Relaxed structures: RbNiSbF6

In RbNiSbF6, every Sb atom was replaced by P, As or Bi. Each began in the structure of RbNiSbF6, and the atoms and the lattice relaxed within its symmetry.

RbNiSbF6 (P3), spin-polarized, relaxed in PBEsol:
{"group": "P3", "cell": {"a": 5.622, "c": 5.707}, "sites": [["F", "3d", 0.0647, 0.3478, 0.6238], ["F", "3d", 0.4332, 0.4127, 0.2621], ["Ni", "1b", "1/3", "2/3", 0.4459], ["Rb", "1a", 0, 0, 0.9952], ["Sb", "1c", "2/3", "1/3", 0.5041]]}

RbNiSbF6 (P3), spin-polarized, relaxed in r2SCAN:
{"group": "P3", "cell": {"a": 5.649, "c": 5.543}, "sites": [["F", "3d", 0.0691, 0.343, 0.6204], ["F", "3d", 0.443, 0.4148, 0.2606], ["Ni", "1b", "1/3", "2/3", 0.443], ["Rb", "1a", 0, 0, 0.0061], ["Sb", "1c", "2/3", "1/3", 0.5107]]}

RbNiSbF6 (P3), spin-polarized, relaxed in r2SCAN+rVV10 (doubtful: it relaxed to a cell whose proportions differ from the given one's by over 8%):
{"group": "P3", "cell": {"a": 5.653, "c": 5.149}, "sites": [["F", "3d", 0.0708, 0.3383, 0.625], ["F", "3d", 0.4551, 0.4253, 0.2451], ["Ni", "1b", "1/3", "2/3", 0.439], ["Rb", "1a", 0, 0, 0.0356], ["Sb", "1c", "2/3", "1/3", 0.5181]]}

RbNiSbF6 (P3), spin-polarized, relaxed in PBEsol0:
{"group": "P3", "cell": {"a": 5.611, "c": 5.607}, "sites": [["F", "3d", 0.0671, 0.346, 0.6201], ["F", "3d", 0.4377, 0.4103, 0.2653], ["Ni", "1b", "1/3", "2/3", 0.4447], ["Rb", "1a", 0, 0, 0.9945], ["Sb", "1c", "2/3", "1/3", 0.5076]]}

RbNiPF6 (P3), spin-polarized, relaxed in PBEsol:
{"group": "P3", "cell": {"a": 6.567, "c": 4.222}, "sites": [["F", "3d", 0.1018, 0.3654, 0.6235], ["F", "3d", 0.4626, 0.34, 0.227], ["Ni", "1b", "1/3", "2/3", 0.567], ["P", "1c", "2/3", "1/3", 0.427], ["Rb", "1a", 0, 0, 0.0574]]}

RbNiPF6 (P3), spin-polarized, relaxed in r2SCAN:
{"group": "P3", "cell": {"a": 6.555, "c": 4.021}, "sites": [["F", "3d", 0.1092, 0.362, 0.6286], ["F", "3d", 0.4721, 0.3562, 0.2204], ["Ni", "1b", "1/3", "2/3", 0.5315], ["P", "1c", "2/3", "1/3", 0.4284], ["Rb", "1a", 0, 0, 0.0963]]}

RbNiPF6 (P3), spin-polarized, relaxed in r2SCAN+rVV10:
{"group": "P3", "cell": {"a": 6.459, "c": 3.926}, "sites": [["F", "3d", 0.107, 0.359, 0.6359], ["F", "3d", 0.4744, 0.3652, 0.2112], ["Ni", "1b", "1/3", "2/3", 0.5261], ["P", "1c", "2/3", "1/3", 0.4256], ["Rb", "1a", 0, 0, 0.1099]]}

RbNiPF6 (P3), spin-polarized, relaxed in PBEsol0:
{"group": "P3", "cell": {"a": 6.543, "c": 4.121}, "sites": [["F", "3d", 0.1055, 0.364, 0.6221], ["F", "3d", 0.4677, 0.3454, 0.2308], ["Ni", "1b", "1/3", "2/3", 0.544], ["P", "1c", "2/3", "1/3", 0.4326], ["Rb", "1a", 0, 0, 0.0675]]}

RbNiAsF6 (P3), spin-polarized, unstable to distortion according to a learned potential, relaxed in PBEsol:
{"group": "P3", "cell": {"a": 5.463, "c": 5.929}, "sites": [["As", "1c", "2/3", "1/3", 0.4723], ["F", "3d", 0.0371, 0.3548, 0.6292], ["F", "3d", 0.4206, 0.3977, 0.2712], ["Ni", "1b", "1/3", "2/3", 0.4579], ["Rb", "1a", 0, 0, 0.9715]]}

RbNiAsF6 (P3), spin-polarized, unstable to distortion according to a learned potential, relaxed in r2SCAN:
{"group": "P3", "cell": {"a": 5.517, "c": 5.798}, "sites": [["As", "1c", "2/3", "1/3", 0.4755], ["F", "3d", 0.0486, 0.3465, 0.6242], ["F", "3d", 0.4354, 0.3996, 0.2723], ["Ni", "1b", "1/3", "2/3", 0.4593], ["Rb", "1a", 0, 0, 0.9788]]}

RbNiAsF6 (P3), spin-polarized, unstable to distortion according to a learned potential, relaxed in r2SCAN+rVV10:
{"group": "P3", "cell": {"a": 5.499, "c": 5.63}, "sites": [["As", "1c", "2/3", "1/3", 0.4784], ["F", "3d", 0.0496, 0.343, 0.6257], ["F", "3d", 0.4397, 0.404, 0.2668], ["Ni", "1b", "1/3", "2/3", 0.4574], ["Rb", "1a", 0, 0, 0.9896]]}

RbNiAsF6 (P3), spin-polarized, unstable to distortion according to a learned potential, relaxed in PBEsol0:
{"group": "P3", "cell": {"a": 5.487, "c": 5.787}, "sites": [["As", "1c", "2/3", "1/3", 0.4753], ["F", "3d", 0.0467, 0.3488, 0.6238], ["F", "3d", 0.4333, 0.3965, 0.2748], ["Ni", "1b", "1/3", "2/3", 0.4603], ["Rb", "1a", 0, 0, 0.9714]]}

RbNiBiF6 (P3), spin-polarized, relaxed in PBEsol:
{"group": "P3", "cell": {"a": 5.671, "c": 5.754}, "sites": [["Bi", "1c", "2/3", "1/3", 0.5042], ["F", "3d", 0.0656, 0.3553, 0.6321], ["F", "3d", 0.4239, 0.4209, 0.2534], ["Ni", "1b", "1/3", "2/3", 0.4433], ["Rb", "1a", 0, 0, 0.9988]]}

RbNiBiF6 (P3), spin-polarized, relaxed in r2SCAN:
{"group": "P3", "cell": {"a": 5.687, "c": 5.531}, "sites": [["Bi", "1c", "2/3", "1/3", 0.5163], ["F", "3d", 0.0709, 0.3485, 0.6298], ["F", "3d", 0.4405, 0.4289, 0.2472], ["Ni", "1b", "1/3", "2/3", 0.4381], ["Rb", "1a", 0, 0, 0.0173]]}

RbNiBiF6 (P3), spin-polarized, relaxed in r2SCAN+rVV10 (doubtful: it relaxed to a cell whose proportions differ from the given one's by over 8%):
{"group": "P3", "cell": {"a": 5.722, "c": 4.66}, "sites": [["Bi", "1c", "2/3", "1/3", 0.5469], ["F", "3d", 0.0763, 0.3399, 0.6387], ["F", "3d", 0.4656, 0.4434, 0.2092], ["Ni", "1b", "1/3", "2/3", 0.4215], ["Rb", "1a", 0, 0, 0.091]]}

RbNiBiF6 (P3), spin-polarized, relaxed in PBEsol0:
{"group": "P3", "cell": {"a": 5.654, "c": 5.661}, "sites": [["Bi", "1c", "2/3", "1/3", 0.5086], ["F", "3d", 0.0674, 0.3537, 0.6293], ["F", "3d", 0.4289, 0.4204, 0.2549], ["Ni", "1b", "1/3", "2/3", 0.4411], ["Rb", "1a", 0, 0, 0.0004]]}

RbNiAsF6 (P3), held on the lattice of RbNiSbF6, spin-polarized, relaxed in HSE06:
{"group": "P3", "cell": {"a": 5.7, "c": 5.748}, "sites": [["As", "1c", "2/3", "1/3", 0.4686], ["F", "3d", 0.0493, 0.3564, 0.6248], ["F", "3d", 0.4377, 0.39, 0.2742], ["Ni", "1b", "1/3", "2/3", 0.4708], ["Rb", "1a", 0, 0, 0.9663]]}

RbNiAsF6 (P3), held on the lattice of RbNiSbF6, spin-polarized, relaxed in PBEsol:
{"group": "P3", "cell": {"a": 5.622, "c": 5.707}, "sites": [["As", "1c", "2/3", "1/3", 0.4733], ["F", "3d", 0.0425, 0.3596, 0.6286], ["F", "3d", 0.4279, 0.3949, 0.2702], ["Ni", "1b", "1/3", "2/3", 0.4605], ["Rb", "1a", 0, 0, 0.9727]]}

RbNiAsF6 (P3), held on the lattice of RbNiSbF6, spin-polarized, relaxed in r2SCAN:
{"group": "P3", "cell": {"a": 5.649, "c": 5.545}, "sites": [["As", "1c", "2/3", "1/3", 0.4756], ["F", "3d", 0.0532, 0.3503, 0.6251], ["F", "3d", 0.4412, 0.3973, 0.2683], ["Ni", "1b", "1/3", "2/3", 0.4617], ["Rb", "1a", 0, 0, 0.9854]]}

RbNiAsF6 (P3), held on the lattice of RbNiSbF6, spin-polarized, relaxed in r2SCAN+rVV10 (doubtful: it relaxed to a cell whose proportions differ from the given one's by over 8%):
{"group": "P3", "cell": {"a": 5.651, "c": 5.161}, "sites": [["As", "1c", "2/3", "1/3", 0.4795], ["F", "3d", 0.0559, 0.3447, 0.6293], ["F", "3d", 0.4518, 0.4074, 0.2542], ["Ni", "1b", "1/3", "2/3", 0.4586], ["Rb", "1a", 0, 0, 0.0143]]}

RbNiAsF6 (P3), held on the lattice of RbNiSbF6, spin-polarized, relaxed in PBEsol0:
{"group": "P3", "cell": {"a": 5.611, "c": 5.608}, "sites": [["As", "1c", "2/3", "1/3", 0.4749], ["F", "3d", 0.0504, 0.3529, 0.624], ["F", "3d", 0.4374, 0.3926, 0.2731], ["Ni", "1b", "1/3", "2/3", 0.4637], ["Rb", "1a", 0, 0, 0.9731]]}
